Relaxed structures: Ni5Ge

In Ni5Ge, every Ge atom was replaced by Sn or Pb. Each began in the structure of Ni5Ge, and the atoms and the lattice relaxed within its symmetry.

Ni5Ge (Cmmm), spin-polarized, relaxed in HSE06 (doubtful):
{"group": "Cmmm", "cell": {"a": 3.649, "b": 10.395, "c": 3.563}, "sites": [["Ge", "2c", 0, 0.5, 0.5], ["Ni", "2a", 0, 0, 0], ["Ni", "4i", 0, 0.334, 0], ["Ni", "4j", 0, 0.1686, 0.5]]}

Ni5Pb (Cmmm), spin-polarized, relaxed in PBEsol:
{"group": "Cmmm", "cell": {"a": 3.714, "b": 10.736, "c": 3.674}, "sites": [["Ni", "2a", 0, 0, 0], ["Ni", "4i", 0, 0.3226, 0], ["Ni", "4j", 0, 0.1757, 0.5], ["Pb", "2c", 0, 0.5, 0.5]]}

Ni5Pb (Cmmm), spin-polarized, relaxed in HSE06 (doubtful):
{"group": "Cmmm", "cell": {"a": 3.953, "b": 10.619, "c": 3.795}, "sites": [["Ni", "2a", 0, 0, 0], ["Ni", "4i", 0, 0.3252, 0], ["Ni", "4j", 0, 0.1791, 0.5], ["Pb", "2c", 0, 0.5, 0.5]]}

Ni5Pb (Cmmm), held on the lattice of Ni5Ge, relaxed in r2SCAN:
{"group": "Cmmm", "cell": {"a": 3.555, "b": 10.429, "c": 3.519}, "sites": [["Ni", "2a", 0, 0, 0], ["Ni", "4i", 0, 0.3237, 0], ["Ni", "4j", 0, 0.1751, 0.5], ["Pb", "2c", 0, 0.5, 0.5]]}

Ni5Pb (Cmmm), held on the lattice of Ni5Ge, relaxed in PBEsol:
{"group": "Cmmm", "cell": {"a": 3.547, "b": 10.364, "c": 3.507}, "sites": [["Ni", "2a", 0, 0, 0], ["Ni", "4i", 0, 0.3239, 0], ["Ni", "4j", 0, 0.1749, 0.5], ["Pb", "2c", 0, 0.5, 0.5]]}
